Relaxed structures: YInN2

In YInN2, every In atom was replaced by Al or Ga. Each began in the structure of YInN2, and the atoms and the lattice relaxed within its symmetry.

YGaN2 (P4/mmm), held on the lattice of YInN2, relaxed in PBE (VASP):
{"group": "P4/mmm", "cell": {"a": 3.411, "c": 4.825}, "sites": [["Ga", "1d", 0.5, 0.5, 0.5], ["N", "1b", 0, 0, 0.5], ["N", "1c", 0.5, 0.5, 0], ["Y", "1a", 0, 0, 0]]}
